Computed properties of NOFCl2 (P21/c)

This crystal was built from POFCl2 (P21/c) by replacing P by N.

Method
The geometry is from r2SCAN+D3(BJ) (VASP, 520 eV cutoff) under symmetry constraints. Single-point runs followed with the hybrid HSE06+D3(BJ) (VASP). Values from rev-vdW-DF2 (VASP) follow a separate relaxation.

Computing times, on virtual CPUs of a shared Intel Xeon server
Method | k-points | One run
r2SCAN+D3(BJ) (VASP) | 3×5×3 | not given
r2SCAN+D3(BJ) (GPAW) | 3×5×3 | 16 min on 8 CPUs
rev-vdW-DF2 (VASP) | 3×5×3 | not given
HSE06+D3(BJ) (VASP) | 2×3×2 | not given
One run is the wall time to compute the 20-atom cell from scratch, at fixed geometry with those k-points, plus any analysis of its bands, orbitals and charges, which differs between methods.

An atom moved by 1.2 Å as the cell relaxed, so its bonds may not be those that it was built with.

Structure
Monoclinic, P21/c (No. 14), with a = 8.853 Å, b = 4.994 Å, c = 9.339 Å, β = 114.5°
O 4e (0.250, 0.949, 0.130)
F 4e (0.091, 0.197, 0.495)
N 4e (0.230, 0.091, 0.023)
Cl 4e (0.160, 0.551, 0.329), 4e (0.410, 0.328, 0.049)

N has 2 Cl at 1.80 to 1.92, 1 F at 1.56 and 1 O at 1.18 Å.

Properties
Method | Band gap (eV) | Formation energy (eV/atom) | Volume per atom (Å³) | Harmonic-mean electron mass (m_e)
r2SCAN+D3(BJ) | 2.18 | −0.063 | 18.79 | 1.084
HSE06+D3(BJ) | 3.30 | n/a | n/a | n/a
rev-vdW-DF2 | 1.42 | −0.136 | 18.96 | n/a

In r2SCAN+D3(BJ) the gap is nearly direct; the valence edge is mainly Cl p and O p.